Relaxed structures: RuCo5Ni

Films of RuCo5Ni with (11-20) faces were cut to different thicknesses. Each has the bulk's composition, and bare surfaces. The in-plane lattice was held at the bulk's, and all atoms relaxed.

RuCo5Ni (R3m), spin-polarized, relaxed in PBEsol:
{"group": "R3m", "cell": {"a": 2.505, "c": 42.288}, "sites": [["Co", "3a", 0, 0, 0.0019], ["Co", "3a", 0, 0, 0.1423], ["Co", "3a", 0, 0, 0.4294], ["Co", "3a", 0, 0, 0.569], ["Co", "3a", 0, 0, 0.8561], ["Ni", "3a", 0, 0, 0.7155], ["Ru", "3a", 0, 0, 0.2858]]}

The (11-20) surface of RuCo5Ni (R3m), 3.8 Å film, spin-polarized, relaxed in r2SCAN:
21
Lattice="14.3981 0.0073 0 -0.4477 4.3638 0 0 0 15.505" pbc="T T F"
Co 10.15 0.277 6.63
Ni 2.021 0.949 6.619
Co -0.129 2.187 6.635
Ru 12.014 3.444 6.55
Co 8.005 1.542 6.654
Co 5.849 2.803 6.655
Co 3.726 4.089 6.652
Co 6.083 0.622 7.753
Ru 12.19 1.255 7.753
Co 3.895 1.952 7.753
Co 9.94 2.477 7.753
Ni 1.791 3.123 7.753
Co 7.797 3.705 7.753
Co -0.311 4.355 7.753
Co 5.849 2.803 8.85
Co 10.15 0.277 8.875
Ni 2.021 0.949 8.886
Co 8.005 1.542 8.851
Co -0.129 2.187 8.87
Co 3.726 4.089 8.853
Ru 12.014 3.444 8.955

The (11-20) surface of RuCo5Ni (R3m), 3.8 Å film, spin-polarized, relaxed in PBEsol:
21
Lattice="14.1699 0 0 -0.4428 4.316 0 0 0 15.505" pbc="T T F"
Ru 11.809 3.403 6.533
Co 10.003 0.311 6.625
Ni 1.967 0.923 6.614
Co 7.902 1.532 6.642
Co -0.147 2.167 6.619
Co 5.76 2.76 6.641
Co 3.663 4.014 6.64
Co 5.994 0.59 7.753
Ru 12.027 1.256 7.753
Co 3.862 1.88 7.753
Co 9.795 2.471 7.753
Ni 1.749 3.083 7.753
Co 7.68 3.696 7.753
Co -0.366 4.28 7.753
Co 10.003 0.311 8.88
Ni 1.967 0.923 8.891
Co 7.902 1.532 8.863
Co -0.147 2.167 8.886
Co 5.76 2.76 8.864
Co 3.663 4.014 8.865
Ru 11.809 3.403 8.972

The (11-20) surface of RuCo5Ni (R3m), 5.0 Å film, spin-polarized, relaxed in r2SCAN:
28
Lattice="14.3981 0.0073 0 -0.4477 4.3638 0 0 0 16.7575" pbc="T T F"
Ru 11.998 3.465 6.51
Co 10.158 0.34 6.665
Ni 2 0.923 6.657
Co 8.025 1.586 6.716
Co -0.124 2.178 6.658
Co 5.852 2.757 6.72
Co 3.712 4.045 6.702
Ru 12.215 1.285 7.64
Co 6.115 0.567 7.709
Co 3.94 1.849 7.697
Co 9.935 2.542 7.697
Ni 1.785 3.104 7.674
Co 7.788 3.774 7.714
Co -0.37 4.359 7.703
Co 8.012 1.592 9.043
Co 5.891 2.749 9.048
Co 10.159 0.36 9.061
Ni 2.009 0.922 9.083
Co -0.146 2.177 9.055
Ru 11.992 3.467 9.118
Co 3.716 4.031 9.06
Co 6.076 0.575 10.037
Co 7.801 3.768 10.041
Co 3.936 1.863 10.056
Co 9.935 2.522 10.093
Ni 1.776 3.105 10.1
Co -0.348 4.36 10.099
Ru 12.222 1.283 10.248

The (11-20) surface of RuCo5Ni (R3m), 5.0 Å film, spin-polarized, relaxed in PBEsol:
28
Lattice="14.1699 0 0 -0.4428 4.316 0 0 0 16.7575" pbc="T T F"
Ru 11.8 3.401 6.524
Co 9.989 0.326 6.648
Co -0.135 2.156 6.648
Ni 1.973 0.906 6.655
Co 7.899 1.555 6.695
Co 5.771 2.773 6.697
Co 3.661 3.99 6.694
Ru 12.02 1.244 7.625
Co 5.994 0.609 7.712
Co 3.885 1.836 7.716
Co 9.793 2.484 7.708
Ni 1.75 3.066 7.702
Co 7.679 3.715 7.718
Co -0.379 4.309 7.715
Co 10.014 0.326 9.05
Co 7.9 1.556 9.04
Co -0.157 2.151 9.043
Co 5.773 2.767 9.046
Co 3.664 3.995 9.042
Ni 1.971 0.908 9.055
Ru 11.798 3.402 9.132
Co 5.992 0.615 10.061
Co 3.882 1.832 10.064
Co 9.767 2.484 10.11
Ni 1.751 3.064 10.102
Co 7.678 3.713 10.063
Co -0.357 4.314 10.109
Ru 12.021 1.243 10.234

The (11-20) surface of RuCo5Ni (R3m), 6.3 Å film, spin-polarized, relaxed in r2SCAN:
35
Lattice="14.3981 0.0073 0 -0.4477 4.3638 0 0 0 18.01" pbc="T T F"
Ru 11.991 3.455 6.458
Co -0.105 2.219 6.631
Co 10.133 0.321 6.65
Ni 2.012 0.936 6.669
Co 8.011 1.567 6.703
Co 5.852 2.764 6.7
Co 3.727 4.039 6.686
Ru 12.224 1.274 7.57
Co 0.087 0.004 7.709
Co 3.924 1.876 7.734
Co 9.958 2.515 7.719
Ni 1.785 3.113 7.738
Co 6.092 0.591 7.753
Co 7.791 3.742 7.755
Co 10.163 0.35 9.005
Ni 1.999 0.921 9.005
Co 8.033 1.565 9.005
Co -0.179 2.202 9.005
Co 5.869 2.768 9.005
Ru 11.992 3.461 9.005
Co 3.74 4.016 9.005
Co 0.087 0.004 10.301
Co 6.092 0.591 10.257
Co 3.924 1.876 10.276
Co 9.958 2.515 10.291
Ni 1.785 3.113 10.272
Co 7.791 3.742 10.255
Ru 12.224 1.274 10.44
Ni 2.012 0.936 11.341
Co 8.011 1.567 11.307
Co 5.852 2.764 11.31
Co 3.727 4.039 11.324
Co 10.133 0.321 11.36
Co -0.105 2.219 11.379
Ru 11.991 3.455 11.552

The (11-20) surface of RuCo5Ni (R3m), 6.3 Å film, spin-polarized, relaxed in PBEsol:
35
Lattice="14.1699 0 0 -0.4428 4.316 0 0 0 18.01" pbc="T T F"
Ru 11.793 3.399 6.484
Co 9.968 0.31 6.631
Co -0.114 2.169 6.636
Ni 1.979 0.91 6.665
Co 7.89 1.555 6.684
Co 5.77 2.774 6.684
Co 3.668 4 6.69
Ru 12.02 1.245 7.573
Co 5.996 0.609 7.749
Co 3.882 1.859 7.745
Co 9.793 2.477 7.719
Ni 1.756 3.069 7.742
Co -0.385 4.29 7.731
Co 7.677 3.71 7.757
Co 10.015 0.333 9.005
Ni 1.96 0.905 9.005
Co 7.919 1.548 9.005
Co -0.175 2.153 9.005
Co 5.766 2.764 9.005
Ru 11.814 3.4 9.005
Co 3.672 3.994 9.005
Co 5.996 0.609 10.261
Co 3.882 1.859 10.265
Co 9.793 2.477 10.291
Ni 1.756 3.069 10.268
Co 7.677 3.71 10.253
Co -0.385 4.29 10.279
Ru 12.02 1.245 10.437
Ni 1.979 0.91 11.345
Co 7.89 1.555 11.326
Co 5.77 2.774 11.326
Co 3.668 4 11.32
Co 9.968 0.31 11.379
Co -0.114 2.169 11.374
Ru 11.793 3.399 11.526
